Relaxed structures: GeSiO4

Films of GeSiO4 with (010) faces were cut to different thicknesses. Each has the bulk's composition, and bare surfaces. Indices refer to the conventional cell of the ordered crystal (P21/c). On the tetragonal axes of the simpler crystal in which Si and Ge aren't told apart, (010) is of the type {100}. The in-plane lattice was held at the bulk's, and all atoms relaxed.

The (010) surface of GeSiO4 (P21/c), 10.9 Å film, relaxed in PBE:
30
Lattice="5.1685 -0.0001 0 -2.1307 4.7091 0 0 0 23.5016" pbc="T T F"
O 0.141 3.129 6.433
O 3.901 0.94 6.468
Ge 0.531 4.656 7.344
Si -0.983 2.311 7.455
O -1.174 4.003 8.113
O 2.576 1.767 8.207
O 0.057 1.712 8.708
O 1.471 3.974 8.81
Si 1.527 2.358 9.553
Ge -2.123 4.696 9.569
O 1.514 0.781 10.347
O 2.939 3.016 10.441
O 0.355 3.022 10.875
O 4.106 0.77 10.966
Ge 2.584 0 11.751
Si -1.065 2.355 11.751
O -1.068 3.939 12.536
O 2.683 1.687 12.626
O 0.098 1.693 13.06
O 1.524 3.928 13.155
Ge 5.16 0.013 13.933
Si 1.511 2.351 13.948
O 1.567 0.735 14.691
O 2.98 2.997 14.793
O 0.462 2.942 15.295
O 4.212 0.706 15.389
Si 4.021 2.398 16.046
Ge 2.507 0.053 16.157
O -0.863 3.769 17.034
O 2.897 1.58 17.068
